Relaxed structures: TiNbGe

In TiNbGe, one Ti atom in 8 was replaced by Mg, Sc or Mn. All runs used one cell of 24 atoms, in which the atoms and the lattice relaxed.

TiNbGe (P4/nmm), relaxed in HSE06:
{"group": "P4/nmm", "origin": 2, "cell": {"a": 3.634, "c": 7.351}, "sites": [["Ge", "2c", 0.25, 0.25, 0.7366], ["Nb", "2c", 0.25, 0.25, 0.3708], ["Ti", "2a", 0.25, 0.75, 0]]}

Mg substituting for Ti in TiNbGe (P4/nmm), 1 in 8, relaxed in r2SCAN:
{"group": "I-4m2", "cell": {"a": 7.337, "c": 14.659}, "sites": [["Ge", "8i", 0, 0.2487, 0.6324], ["Ge", "8i", 0, 0.2527, 0.132], ["Mg", "2a", 0, 0, 0], ["Nb", "8i", 0, 0.2496, 0.3156], ["Nb", "8i", 0, 0.2513, 0.8164], ["Ti", "2b", 0, 0, 0.5], ["Ti", "4f", 0, 0.5, 0.5003], ["Ti", "8g", 0.2479, 0.2479, 0.5]]}

Mg substituting for Ti in TiNbGe (P4/nmm), 1 in 8, relaxed in PBEsol:
{"group": "I-4m2", "cell": {"a": 7.269, "c": 14.605}, "sites": [["Ge", "8i", 0, 0.249, 0.6325], ["Ge", "8i", 0, 0.2528, 0.1321], ["Mg", "2a", 0, 0, 0], ["Nb", "8i", 0, 0.2495, 0.3153], ["Nb", "8i", 0, 0.2509, 0.8159], ["Ti", "2b", 0, 0, 0.5], ["Ti", "4f", 0, 0.5, 0.5003], ["Ti", "8g", 0.2474, 0.2474, 0.5]]}

Mg substituting for Ti in TiNbGe (P4/nmm), 1 in 8, relaxed in HSE06:
{"group": "I-4m2", "cell": {"a": 7.309, "c": 14.62}, "sites": [["Ge", "8i", 0, 0.2487, 0.6319], ["Ge", "8i", 0, 0.2533, 0.1321], ["Mg", "2a", 0, 0, 0], ["Nb", "8i", 0, 0.2494, 0.3149], ["Nb", "8i", 0, 0.2516, 0.8157], ["Ti", "2b", 0, 0, 0.5], ["Ti", "4f", 0, 0.5, 0.5001], ["Ti", "8g", 0.2487, 0.2487, 0.5]]}

Sc substituting for Ti in TiNbGe (P4/nmm), 1 in 8, relaxed in r2SCAN:
{"group": "I-4m2", "cell": {"a": 7.325, "c": 14.784}, "sites": [["Ge", "8i", 0, 0.2501, 0.6326], ["Ge", "8i", 0, 0.2538, 0.1327], ["Nb", "8i", 0, 0.2487, 0.315], ["Nb", "8i", 0, 0.25, 0.8153], ["Sc", "2a", 0, 0, 0], ["Ti", "2b", 0, 0, 0.5], ["Ti", "4f", 0, 0.5, 0.5005], ["Ti", "8g", 0.245, 0.245, 0.5]]}

Sc substituting for Ti in TiNbGe (P4/nmm), 1 in 8, relaxed in PBEsol:
{"group": "I-4m2", "cell": {"a": 7.258, "c": 14.707}, "sites": [["Ge", "8i", 0, 0.2504, 0.6326], ["Ge", "8i", 0, 0.2536, 0.1327], ["Nb", "8i", 0, 0.2486, 0.3149], ["Nb", "8i", 0, 0.2496, 0.8151], ["Sc", "2a", 0, 0, 0], ["Ti", "2b", 0, 0, 0.5], ["Ti", "4f", 0, 0.5, 0.5004], ["Ti", "8g", 0.2454, 0.2454, 0.5]]}

Sc substituting for Ti in TiNbGe (P4/nmm), 1 in 8, relaxed in HSE06:
{"group": "I-4m2", "cell": {"a": 7.299, "c": 14.755}, "sites": [["Ge", "8i", 0, 0.2502, 0.6325], ["Ge", "8i", 0, 0.254, 0.1324], ["Nb", "8i", 0, 0.2487, 0.3141], ["Nb", "8i", 0, 0.2496, 0.8146], ["Sc", "2a", 0, 0, 0], ["Ti", "2b", 0, 0, 0.5], ["Ti", "4f", 0, 0.5, 0.5005], ["Ti", "8g", 0.2441, 0.2441, 0.5]]}

Mn substituting for Ti in TiNbGe (P4/nmm), 1 in 8, relaxed in r2SCAN:
{"group": "I-4m2", "cell": {"a": 7.283, "c": 14.563}, "sites": [["Ge", "8i", 0, 0.246, 0.1332], ["Ge", "8i", 0, 0.2502, 0.6301], ["Mn", "2a", 0, 0, 0], ["Nb", "8i", 0, 0.2503, 0.3181], ["Nb", "8i", 0, 0.2511, 0.8159], ["Ti", "2b", 0, 0, 0.5], ["Ti", "4f", 0, 0.5, 0.0017], ["Ti", "8g", 0.2399, 0.2399, 0]]}

Mn substituting for Ti in TiNbGe (P4/nmm), 1 in 8, relaxed in PBEsol:
{"group": "I-4m2", "cell": {"a": 7.222, "c": 14.481}, "sites": [["Ge", "8i", 0, 0.2462, 0.1331], ["Ge", "8i", 0, 0.2499, 0.6304], ["Mn", "2a", 0, 0, 0], ["Nb", "8i", 0, 0.2508, 0.3178], ["Nb", "8i", 0, 0.2509, 0.8161], ["Ti", "2b", 0, 0, 0.5], ["Ti", "4f", 0, 0.5, 0.0015], ["Ti", "8g", 0.2404, 0.2404, 0]]}

Mn substituting for Ti in TiNbGe (P4/nmm), 1 in 8, relaxed in HSE06:
{"group": "I-4m2", "cell": {"a": 7.256, "c": 14.522}, "sites": [["Ge", "8i", 0, 0.2462, 0.1332], ["Ge", "8i", 0, 0.2505, 0.6295], ["Mn", "2a", 0, 0, 0], ["Nb", "8i", 0, 0.2496, 0.3175], ["Nb", "8i", 0, 0.2511, 0.8152], ["Ti", "2b", 0, 0, 0.5], ["Ti", "4f", 0, 0.5, 0.002], ["Ti", "8g", 0.2393, 0.2393, 0]]}
